Relaxed structures: Ti4PdS8

One point defect at a time was put into Ti4PdS8: Ti vacancy; Pd vacancy. The perfect cell has 52 atoms. Its lattice was held, and the atoms relaxed.

Ti4PdS8 (F-43m), relaxed in r2SCAN (our DFT code):
{"group": "F-43m", "cell": {"a": 10.016}, "sites": [["Pd", "4a", 0, 0, 0], ["S", "16e", 0.1199, 0.1199, 0.3801], ["S", "16e", 0.1332, 0.1332, 0.8668], ["Ti", "16e", 0.1229, 0.1229, 0.6229]]}

Ti4PdS8 (F-43m), relaxed in PBEsol (our DFT code):
{"group": "F-43m", "cell": {"a": 9.888}, "sites": [["Pd", "4a", 0, 0, 0], ["S", "16e", 0.1215, 0.1215, 0.3785], ["S", "16e", 0.1328, 0.1328, 0.8672], ["Ti", "16e", 0.1226, 0.1226, 0.6226]]}

Ti4PdS8 (F-43m), relaxed in N12 (VASP):
{"group": "F-43m", "cell": {"a": 9.865}, "sites": [["Pd", "4a", 0, 0, 0], ["S", "16e", 0.1201, 0.1201, 0.3799], ["S", "16e", 0.1336, 0.1336, 0.8664], ["Ti", "16e", 0.1224, 0.1224, 0.6224]]}

Ti4PdS8 (F-43m), relaxed in r2SCAN+SOC (our DFT code):
{"group": "F-43m", "cell": {"a": 10.017}, "sites": [["Pd", "4a", 0, 0, 0], ["S", "16e", 0.1199, 0.1199, 0.3801], ["S", "16e", 0.1332, 0.1332, 0.8668], ["Ti", "16e", 0.1229, 0.1229, 0.6229]]}

A neutral Ti vacancy in Ti4PdS8 (F-43m), 52-atom cell, relaxed in r2SCAN (our DFT code):
{"group": "R3m", "cell": {"a": 14.164, "c": 17.348}, "sites": [["Pd", "3a", 0, 0, 0.9946], ["Pd", "9b", 0.0048, 0.5024, 0.0019], ["S", "3a", 0, 0, 0.1283], ["S", "3a", 0, 0, 0.6201], ["S", "9b", 0.0796, 0.1592, 0.2793], ["S", "9b", 0.0873, 0.1745, 0.7952], ["S", "9b", 0.1647, 0.0824, 0.4666], ["S", "9b", 0.1678, 0.3356, 0.9539], ["S", "9b", 0.1691, 0.3381, 0.4685], ["S", "9b", 0.1792, 0.0896, 0.9549], ["S", "18c", 0.0117, 0.2571, 0.6242], ["S", "18c", 0.0851, 0.4122, 0.7921], ["Ti", "9b", 0.0776, 0.1552, 0.5343], ["Ti", "9b", 0.1626, 0.0813, 0.2084], ["Ti", "9b", 0.167, 0.3341, 0.7137], ["Ti", "18c", 0.0066, 0.2571, 0.8754]]}

A neutral Ti vacancy in Ti4PdS8 (F-43m), 52-atom cell, relaxed in PBEsol (our DFT code):
{"group": "R3m", "cell": {"a": 13.984, "c": 17.127}, "sites": [["Pd", "3a", 0, 0, 0.9936], ["Pd", "9b", 0.0047, 0.5023, 0.0023], ["S", "3a", 0, 0, 0.1268], ["S", "3a", 0, 0, 0.6207], ["S", "9b", 0.0794, 0.1588, 0.2803], ["S", "9b", 0.0868, 0.1736, 0.7952], ["S", "9b", 0.1666, 0.0833, 0.4651], ["S", "9b", 0.1683, 0.3367, 0.9558], ["S", "9b", 0.1698, 0.3396, 0.4686], ["S", "9b", 0.1792, 0.0896, 0.9542], ["S", "18c", 0.0111, 0.2553, 0.6243], ["S", "18c", 0.0839, 0.414, 0.7915], ["Ti", "9b", 0.0779, 0.1559, 0.5337], ["Ti", "9b", 0.1623, 0.0811, 0.2076], ["Ti", "9b", 0.1677, 0.3353, 0.7143], ["Ti", "18c", 0.0078, 0.2587, 0.8757]]}

A neutral Ti vacancy in Ti4PdS8 (F-43m), 52-atom cell, relaxed in N12 (VASP):
{"group": "R3m", "cell": {"a": 13.951, "c": 17.086}, "sites": [["Pd", "3a", 0, 0, 0.9932], ["Pd", "9b", 0.0044, 0.5022, 0.0023], ["S", "3a", 0, 0, 0.1272], ["S", "3a", 0, 0, 0.6195], ["S", "9b", 0.0795, 0.159, 0.2787], ["S", "9b", 0.0876, 0.1751, 0.7961], ["S", "9b", 0.1656, 0.0828, 0.4659], ["S", "9b", 0.1684, 0.3368, 0.9542], ["S", "9b", 0.1694, 0.3388, 0.4693], ["S", "9b", 0.1805, 0.0902, 0.9542], ["S", "18c", 0.0123, 0.2559, 0.6243], ["S", "18c", 0.0845, 0.4125, 0.7917], ["Ti", "9b", 0.0775, 0.1549, 0.5334], ["Ti", "9b", 0.1619, 0.081, 0.2075], ["Ti", "9b", 0.1672, 0.3344, 0.715], ["Ti", "18c", 0.0075, 0.2588, 0.876]]}

A neutral Ti vacancy in Ti4PdS8 (F-43m), 52-atom cell, relaxed in r2SCAN+SOC (our DFT code):
{"group": "R3m", "cell": {"a": 14.166, "c": 17.349}, "sites": [["Pd", "3a", 0, 0, 0.9944], ["Pd", "9b", 0.0049, 0.5025, 0.0019], ["S", "3a", 0, 0, 0.1281], ["S", "3a", 0, 0, 0.6201], ["S", "9b", 0.0796, 0.1591, 0.2794], ["S", "9b", 0.0873, 0.1746, 0.7952], ["S", "9b", 0.1649, 0.0824, 0.4667], ["S", "9b", 0.1678, 0.3356, 0.9539], ["S", "9b", 0.1691, 0.3381, 0.4685], ["S", "9b", 0.1792, 0.0896, 0.9548], ["S", "18c", 0.0117, 0.2571, 0.6241], ["S", "18c", 0.0851, 0.4122, 0.792], ["Ti", "9b", 0.0776, 0.1551, 0.5342], ["Ti", "9b", 0.1625, 0.0813, 0.2083], ["Ti", "9b", 0.167, 0.334, 0.7137], ["Ti", "18c", 0.0066, 0.2572, 0.8755]]}

A neutral Pd vacancy in Ti4PdS8 (F-43m), 52-atom cell, relaxed in r2SCAN (our DFT code):
{"group": "P-43m", "cell": {"a": 10.016}, "sites": [["Pd", "3c", 0, 0.5, 0.5], ["S", "4e", 0.1281, 0.1281, 0.8719], ["S", "4e", 0.3805, 0.3805, 0.3805], ["S", "12i", 0.1205, 0.1205, 0.3819], ["S", "12i", 0.1322, 0.3656, 0.6344], ["Ti", "4e", 0.3761, 0.3761, 0.6239], ["Ti", "12i", 0.1207, 0.1207, 0.6287]]}

A neutral Pd vacancy in Ti4PdS8 (F-43m), 52-atom cell, relaxed in PBEsol (our DFT code):
{"group": "P-43m", "cell": {"a": 9.888}, "sites": [["Pd", "3c", 0, 0.5, 0.5], ["S", "4e", 0.1257, 0.1257, 0.8743], ["S", "4e", 0.3789, 0.3789, 0.3789], ["S", "12i", 0.1224, 0.1224, 0.3811], ["S", "12i", 0.1313, 0.3658, 0.6342], ["Ti", "4e", 0.3764, 0.3764, 0.6236], ["Ti", "12i", 0.1201, 0.1201, 0.6294]]}

A neutral Pd vacancy in Ti4PdS8 (F-43m), 52-atom cell, relaxed in N12 (VASP):
{"group": "P-43m", "cell": {"a": 9.865}, "sites": [["Pd", "3c", 0, 0.5, 0.5], ["S", "4e", 0.1276, 0.1276, 0.8724], ["S", "4e", 0.3805, 0.3805, 0.3805], ["S", "12i", 0.1207, 0.1207, 0.3821], ["S", "12i", 0.1322, 0.3649, 0.6351], ["Ti", "4e", 0.3763, 0.3763, 0.6237], ["Ti", "12i", 0.12, 0.12, 0.6293]]}

A neutral Pd vacancy in Ti4PdS8 (F-43m), 52-atom cell, relaxed in r2SCAN+SOC (our DFT code):
{"group": "P-43m", "cell": {"a": 10.017}, "sites": [["Pd", "3c", 0, 0.5, 0.5], ["S", "4e", 0.1281, 0.1281, 0.8719], ["S", "4e", 0.3805, 0.3805, 0.3805], ["S", "12i", 0.1205, 0.1205, 0.3819], ["S", "12i", 0.1322, 0.3656, 0.6344], ["Ti", "4e", 0.3761, 0.3761, 0.6239], ["Ti", "12i", 0.1207, 0.1207, 0.6287]]}
